Relaxed structures: Ti2WCuAl8

In Ti2WCuAl8, one Al atom in 24 (next to 8 Al, 1 Cu, 2 Ti and 1 W) was replaced by Fe or Ga. All runs used one cell of 36 atoms, in which the atoms and the lattice relaxed.

Ti2WCuAl8 (Amm2), relaxed in HSE06:
{"group": "Amm2", "cell": {"a": 8.01, "b": 3.866, "c": 11.794}, "sites": [["Al", "2a", 0, 0, 0.4882], ["Al", "2b", 0.5, 0, 0.5046], ["Al", "4c", 0.2455, 0, 0.9973], ["Al", "4c", 0.249, 0, 0.6752], ["Al", "4c", 0.2554, 0, 0.3309], ["Cu", "2a", 0, 0, 0.8273], ["Ti", "2a", 0, 0, 0.1586], ["Ti", "2b", 0.5, 0, 0.1633], ["W", "2b", 0.5, 0, 0.8514]]}

Fe substituting for Al (next to 8 Al, 1 Cu, 2 Ti and 1 W) in Ti2WCuAl8 (Amm2), 1 in 24, spin-polarized, relaxed in r2SCAN:
36
Lattice="8.0043 0 0.0261 -0.0194 5.7594 -5.8601 0.0194 5.7594 5.8601" pbc="T T T"
Fe 5.984 5.759 -5.812
Ti 0.023 5.759 -3.918
Ti 3.979 5.759 -3.918
Al 1.977 3.833 -3.808
Al 6.02 3.868 -3.845
Al 1.977 7.686 -3.808
Al 6.02 7.651 -3.845
Al 2.044 5.759 -1.961
Al 5.975 5.759 -1.971
Cu 7.959 3.787 -1.914
Cu 7.959 7.731 -1.914
W 4.012 3.825 -1.768
W 4.012 7.693 -1.768
Al 0.023 5.759 -0.173
Al 7.946 1.835 -0.085
Al 7.946 9.684 -0.085
Al 4.092 1.878 0.043
Al 1.967 3.805 -0.047
Al 6.046 3.846 -0.025
Al 4.003 5.759 0.035
Al 1.967 7.714 -0.047
Al 6.046 7.673 -0.025
Al 4.092 9.641 0.043
Ti 0.015 3.834 1.855
Ti 4.004 3.846 1.929
Ti 0.015 7.684 1.855
Ti 4.004 7.672 1.929
Al 1.968 5.759 2.032
Al 6.034 5.759 2.031
Al 2.023 3.856 3.895
Al 6.002 3.904 3.928
Cu 7.92 5.759 3.922
Al 6.002 7.615 3.928
Al 2.023 7.663 3.895
W 4.005 5.759 4.065
Al 1.993 5.759 5.835

Fe substituting for Al (next to 8 Al, 1 Cu, 2 Ti and 1 W) in Ti2WCuAl8 (Amm2), 1 in 24, spin-polarized, relaxed in PBEsol:
36
Lattice="7.9829 0 0.0353 -0.0261 5.7212 -5.8541 0.0261 5.7212 5.8541" pbc="T T T"
Fe 5.979 5.721 -5.754
Ti 0.017 5.721 -3.888
Ti 3.956 5.721 -3.888
Al 1.971 3.804 -3.792
Al 5.996 3.854 -3.839
Al 1.971 7.639 -3.792
Al 5.996 7.589 -3.839
Al 2.049 5.721 -1.954
Al 5.949 5.721 -1.955
Cu 7.912 3.742 -1.902
Cu 7.912 7.701 -1.902
W 4.005 3.772 -1.767
W 4.005 7.67 -1.767
Al 0.031 5.721 -0.186
Al 7.893 1.765 -0.061
Al 1.963 3.759 -0.05
Al 1.963 7.684 -0.05
Al 7.893 9.678 -0.061
Al 6.031 3.81 -0.02
Al 3.991 5.721 0.029
Al 6.031 7.633 -0.02
Al 4.118 1.833 0.055
Al 4.118 9.61 0.055
Ti 0.017 3.799 1.835
Ti 0.017 7.644 1.835
Ti 3.997 3.828 1.94
Ti 3.997 7.614 1.94
Al 1.962 5.721 2.016
Al 6.022 5.721 2.004
Al 2.003 3.848 3.891
Al 6.004 3.924 3.941
Cu 7.912 5.721 3.871
Al 6.004 7.518 3.941
Al 2.003 7.594 3.891
W 3.987 5.721 4.043
Al 2.008 5.721 5.849

Fe substituting for Al (next to 8 Al, 1 Cu, 2 Ti and 1 W) in Ti2WCuAl8 (Amm2), 1 in 24, spin-polarized, relaxed in HSE06:
36
Lattice="8.024 0 0.026 -0.0193 5.7736 -5.8801 0.0193 5.7736 5.8801" pbc="T T T"
Fe 5.997 5.774 -5.834
Ti 0.028 5.774 -3.96
Ti 3.989 5.774 -3.921
Al 1.992 3.845 -3.811
Al 6.031 3.872 -3.84
Al 1.992 7.703 -3.811
Al 6.031 7.676 -3.84
Cu 7.997 3.803 -1.964
Al 2.057 5.774 -1.971
Al 5.975 5.774 -1.984
Cu 7.997 7.745 -1.964
W 4.019 3.841 -1.748
W 4.019 7.706 -1.748
Al 0.019 5.774 -0.175
Al 7.986 1.865 -0.096
Al 7.986 9.682 -0.096
Al 1.975 3.819 -0.038
Al 6.058 3.862 -0.022
Al 1.975 7.729 -0.038
Al 6.058 7.686 -0.022
Al 4.091 1.885 0.057
Al 4.014 5.774 0.055
Al 4.091 9.662 0.057
Ti 0.015 3.85 1.843
Ti 0.015 7.697 1.843
Ti 4.011 3.852 1.929
Ti 4.011 7.695 1.929
Al 1.977 5.774 2.057
Al 6.032 5.774 2.053
Al 2.056 3.86 3.905
Al 5.991 3.891 3.924
Cu 7.9 5.774 3.934
Al 2.056 7.687 3.905
Al 5.991 7.656 3.924
W 4.012 5.774 4.092
Al 2 5.774 5.857

Ga substituting for Al (next to 8 Al, 1 Cu, 2 Ti and 1 W) in Ti2WCuAl8 (Amm2), 1 in 24, relaxed in r2SCAN:
36
Lattice="7.997 0 -0.0062 0.0046 5.7751 -5.895 -0.0046 5.7751 5.895" pbc="T T T"
Ti 3.999 5.775 -3.969
Ti 7.987 5.775 -4.01
Al 6.016 3.842 -3.831
Al 1.98 3.852 -3.84
Al 1.98 7.699 -3.84
Al 6.016 7.708 -3.831
Cu 0.006 3.851 -2.001
Al 2.023 5.775 -1.989
Al 5.977 5.775 -1.992
Cu 0.006 7.699 -2.001
W 4.002 3.84 -1.78
W 4.002 7.71 -1.78
Al 0.002 1.919 -0.131
Al 0 5.775 -0.132
Al 0.002 9.631 -0.131
Al 3.985 1.927 0.036
Al 1.958 3.848 -0.044
Al 6.039 3.848 -0.046
Al 3.999 5.775 0.028
Al 1.958 7.702 -0.044
Al 6.039 7.702 -0.046
Al 3.985 9.623 0.036
Ti 7.992 3.845 1.885
Ti 3.997 3.853 1.927
Ti 3.997 7.697 1.927
Ti 7.992 7.705 1.885
Al 1.98 5.775 2.04
Al 6.018 5.775 2.041
Al 2.015 3.858 3.901
Al 5.981 3.861 3.905
Cu 0.029 5.775 3.861
Al 2.015 7.692 3.901
Al 5.981 7.689 3.905
W 4.002 5.775 4.116
Al 1.954 5.775 5.855
Ga 6.033 5.775 5.876

Ga substituting for Al (next to 8 Al, 1 Cu, 2 Ti and 1 W) in Ti2WCuAl8 (Amm2), 1 in 24, relaxed in PBEsol:
36
Lattice="7.9704 0 -0.0065 0.0048 5.763 -5.8912 -0.0048 5.763 5.8912" pbc="T T T"
Ti 3.986 5.763 -3.958
Ti 7.96 5.763 -4.006
Al 1.978 3.843 -3.833
Al 5.991 3.834 -3.825
Al 1.978 7.683 -3.833
Al 5.991 7.692 -3.825
Cu 0.012 3.843 -2.022
Al 2.02 5.763 -1.99
Al 5.953 5.763 -1.993
Cu 0.012 7.683 -2.022
W 3.987 3.825 -1.776
W 3.987 7.701 -1.776
Al 7.968 1.911 -0.131
Al 7.969 5.763 -0.137
Al 7.968 9.615 -0.131
Al 3.976 1.921 0.044
Al 1.949 3.838 -0.042
Al 6.02 3.838 -0.046
Al 3.985 5.763 0.029
Al 1.949 7.688 -0.042
Al 6.02 7.688 -0.046
Al 3.976 9.605 0.044
Ti 3.983 3.846 1.932
Ti 7.965 3.837 1.878
Ti 3.983 7.68 1.932
Ti 7.965 7.689 1.878
Al 1.979 5.763 2.039
Al 5.993 5.763 2.042
Cu 0.03 5.763 3.831
Al 2.006 3.852 3.897
Al 5.962 3.856 3.901
Al 2.006 7.674 3.897
Al 5.962 7.67 3.901
W 3.987 5.763 4.117
Al 1.945 5.763 5.855
Ga 6.013 5.763 5.874

Ga substituting for Al (next to 8 Al, 1 Cu, 2 Ti and 1 W) in Ti2WCuAl8 (Amm2), 1 in 24, relaxed in HSE06:
36
Lattice="8.0102 0 -0.0037 0.0027 5.7936 -5.8996 -0.0027 5.7936 5.8996" pbc="T T T"
Ti 4.002 5.794 -3.975
Ti 8.002 5.794 -4.034
Al 1.993 3.863 -3.83
Al 6.014 3.855 -3.824
Al 1.993 7.724 -3.83
Al 6.014 7.732 -3.824
Cu 0.004 3.863 -2.036
Al 2.052 5.794 -1.993
Al 5.961 5.794 -1.998
Cu 0.004 7.724 -2.036
W 4.008 3.85 -1.755
W 4.008 7.737 -1.755
Al 0.004 1.928 -0.139
Al 0 5.794 -0.144
Al 0.004 9.659 -0.139
Al 1.966 3.861 -0.036
Al 6.044 3.859 -0.037
Al 4.006 5.794 0.046
Al 1.966 7.727 -0.036
Al 6.044 7.728 -0.037
Al 3.995 1.933 0.056
Al 3.995 9.655 0.056
Ti 4.004 3.866 1.926
Ti 8.006 3.858 1.862
Ti 4.004 7.721 1.926
Ti 8.006 7.729 1.862
Al 1.994 5.794 2.054
Al 6.017 5.794 2.056
Cu 0.017 5.794 3.84
Al 2.042 3.871 3.902
Al 5.969 3.871 3.904
Al 2.042 7.716 3.902
Al 5.969 7.716 3.904
W 4.007 5.794 4.145
Al 1.964 5.794 5.868
Ga 6.043 5.794 5.885
